Relaxed structures: SiC

In SiC, every Si atom was replaced by Ge or Sn. Each began in the structure of SiC, and the atoms and the lattice relaxed within its symmetry.

SnC (R3m), relaxed in SG4 (VASP):
{"group": "R3m", "cell": {"a": 3.55, "c": 252.199}, "sites": [["C", "3a", 0, 0, 0.0086], ["C", "3a", 0, 0, 0.0316], ["C", "3a", 0, 0, 0.0776], ["C", "3a", 0, 0, 0.1006], ["C", "3a", 0, 0, 0.1465], ["C", "3a", 0, 0, 0.1695], ["C", "3a", 0, 0, 0.2155], ["C", "3a", 0, 0, 0.2385], ["C", "3a", 0, 0, 0.2845], ["C", "3a", 0, 0, 0.3075], ["C", "3a", 0, 0, 0.3535], ["C", "3a", 0, 0, 0.3879], ["C", "3a", 0, 0, 0.4224], ["C", "3a", 0, 0, 0.4569], ["C", "3a", 0, 0, 0.4914], ["C", "3a", 0, 0, 0.5259], ["C", "3a", 0, 0, 0.5604], ["C", "3a", 0, 0, 0.5948], ["C", "3a", 0, 0, 0.6293], ["C", "3a", 0, 0, 0.6638], ["C", "3a", 0, 0, 0.7098], ["C", "3a", 0, 0, 0.7328], ["C", "3a", 0, 0, 0.7787], ["C", "3a", 0, 0, 0.8017], ["C", "3a", 0, 0, 0.8477], ["C", "3a", 0, 0, 0.8707], ["C", "3a", 0, 0, 0.9167], ["C", "3a", 0, 0, 0.9397], ["C", "3a", 0, 0, 0.9856], ["Sn", "3a", 0, 0, 0.023], ["Sn", "3a", 0, 0, 0.069], ["Sn", "3a", 0, 0, 0.092], ["Sn", "3a", 0, 0, 0.1379], ["Sn", "3a", 0, 0, 0.1609], ["Sn", "3a", 0, 0, 0.2069], ["Sn", "3a", 0, 0, 0.2299], ["Sn", "3a", 0, 0, 0.2759], ["Sn", "3a", 0, 0, 0.2988], ["Sn", "3a", 0, 0, 0.3448], ["Sn", "3a", 0, 0, 0.3793], ["Sn", "3a", 0, 0, 0.4138], ["Sn", "3a", 0, 0, 0.4483], ["Sn", "3a", 0, 0, 0.4828], ["Sn", "3a", 0, 0, 0.5172], ["Sn", "3a", 0, 0, 0.5517], ["Sn", "3a", 0, 0, 0.5862], ["Sn", "3a", 0, 0, 0.6207], ["Sn", "3a", 0, 0, 0.6552], ["Sn", "3a", 0, 0, 0.7011], ["Sn", "3a", 0, 0, 0.7241], ["Sn", "3a", 0, 0, 0.7701], ["Sn", "3a", 0, 0, 0.7931], ["Sn", "3a", 0, 0, 0.8391], ["Sn", "3a", 0, 0, 0.8621], ["Sn", "3a", 0, 0, 0.908], ["Sn", "3a", 0, 0, 0.931], ["Sn", "3a", 0, 0, 0.977], ["Sn", "3a", 0, 0, 0]]}

SnC (R3m), relaxed in r2SCANh (our DFT code):
{"group": "R3m", "cell": {"a": 3.556, "c": 252.854}, "sites": [["C", "3a", 0, 0, 0.0086], ["C", "3a", 0, 0, 0.0316], ["C", "3a", 0, 0, 0.0776], ["C", "3a", 0, 0, 0.1006], ["C", "3a", 0, 0, 0.1465], ["C", "3a", 0, 0, 0.1695], ["C", "3a", 0, 0, 0.2155], ["C", "3a", 0, 0, 0.2385], ["C", "3a", 0, 0, 0.2845], ["C", "3a", 0, 0, 0.3075], ["C", "3a", 0, 0, 0.3535], ["C", "3a", 0, 0, 0.3879], ["C", "3a", 0, 0, 0.4224], ["C", "3a", 0, 0, 0.4569], ["C", "3a", 0, 0, 0.4914], ["C", "3a", 0, 0, 0.5259], ["C", "3a", 0, 0, 0.5604], ["C", "3a", 0, 0, 0.5948], ["C", "3a", 0, 0, 0.6293], ["C", "3a", 0, 0, 0.6638], ["C", "3a", 0, 0, 0.7098], ["C", "3a", 0, 0, 0.7328], ["C", "3a", 0, 0, 0.7787], ["C", "3a", 0, 0, 0.8017], ["C", "3a", 0, 0, 0.8477], ["C", "3a", 0, 0, 0.8707], ["C", "3a", 0, 0, 0.9167], ["C", "3a", 0, 0, 0.9397], ["C", "3a", 0, 0, 0.9856], ["Sn", "3a", 0, 0, 0.023], ["Sn", "3a", 0, 0, 0.069], ["Sn", "3a", 0, 0, 0.092], ["Sn", "3a", 0, 0, 0.1379], ["Sn", "3a", 0, 0, 0.1609], ["Sn", "3a", 0, 0, 0.2069], ["Sn", "3a", 0, 0, 0.2299], ["Sn", "3a", 0, 0, 0.2759], ["Sn", "3a", 0, 0, 0.2988], ["Sn", "3a", 0, 0, 0.3448], ["Sn", "3a", 0, 0, 0.3793], ["Sn", "3a", 0, 0, 0.4138], ["Sn", "3a", 0, 0, 0.4483], ["Sn", "3a", 0, 0, 0.4828], ["Sn", "3a", 0, 0, 0.5172], ["Sn", "3a", 0, 0, 0.5517], ["Sn", "3a", 0, 0, 0.5862], ["Sn", "3a", 0, 0, 0.6207], ["Sn", "3a", 0, 0, 0.6552], ["Sn", "3a", 0, 0, 0.7011], ["Sn", "3a", 0, 0, 0.7241], ["Sn", "3a", 0, 0, 0.7701], ["Sn", "3a", 0, 0, 0.7931], ["Sn", "3a", 0, 0, 0.8391], ["Sn", "3a", 0, 0, 0.8621], ["Sn", "3a", 0, 0, 0.908], ["Sn", "3a", 0, 0, 0.931], ["Sn", "3a", 0, 0, 0.977], ["Sn", "3a", 0, 0, 0]]}
